Triclinic TaNbW10 from first principles

This crystal was derived from TaW5 (C2/m) by replacing 50% of the Ta by Nb in an ordered pattern.

r2SCAN: meta-GGA DFT (our DFT code), gave the structure
HSE06: hybrid DFT (our DFT code), relaxed for itself
PBEsol: plane-wave DFT (our DFT code), relaxed for itself

Computing times, on virtual CPUs of a shared AMD EPYC server
Method | k-points | One run
r2SCAN (our DFT code) | 7×6×5 | 86 s on 2 CPUs
PBEsol (our DFT code) | 7×6×5 | 1.7 min on 1 CPU
rMS-RPBEl (VASP) | 7×6×5 | not given
r2SCAN+D3(BJ)+SOC (our DFT code) | 7×6×5 | 97 s on 6 CPUs
HSE06 (our DFT code) | 7×6×5 | 70 s on 8 CPUs
HISS+SOC (our DFT code) | 7×6×5 | 6.9 min on 16 CPUs
One run is the wall time to compute the 12-atom cell from scratch, at fixed geometry with those k-points, plus any analysis of its bands, orbitals and charges, which differs between methods.

HSE06 tends to make a metal's bands too wide and its moments too large, so a GGA is often nearer to measurement. The density of states is a broadened average over interpolated bands, and can be 20% or more from the value at the Fermi level itself.

The crystal is triclinic (P-1). Its primitive cell in extended XYZ format, in Å:
12
Lattice="5.0442 1.5902 -0.0009 -0.0012 6.3646 -0.0012 3.0205 -1.5928 6.0524" pbc="T T T"
Nb 0 0 0
Ta -0.001 3.182 -0.001
W 4.031 1.59 3.031
W 4.033 4.772 3.019
W 3.012 6.365 1.021
W 3.008 3.18 1.018
W 5.051 -0.003 5.03
W 5.056 3.182 5.032
W 7.043 1.588 4.015
W 7.044 4.772 4.013
W 1.02 4.774 2.036
W 1.02 1.589 2.038

Property | r2SCAN | HSE06 | PBEsol
Formation energy (eV/atom) | −0.059 | −0.063 | −0.060
Volume per atom (Å³) | 16.19 | 16.10 | 15.95
Bulk modulus (GPa) | n/a | n/a | 300
Density of states within 0.4 eV of E_F (states/eV per atom) | 0.36 | 0.29 | 0.40
Shear modulus (GPa) | n/a | n/a | 141
Debye temperature from elasticity (K) | n/a | n/a | 367

It has no band gap in r2SCAN, and the states at the Fermi level are mainly W d. It has none in HSE06 or HISS+SOC either. The machine-learned potential SevenNet-0 disagrees on the shear modulus, giving 33 GPa.

At 0 K, r2SCAN finds no imaginary vibration at the zone centre.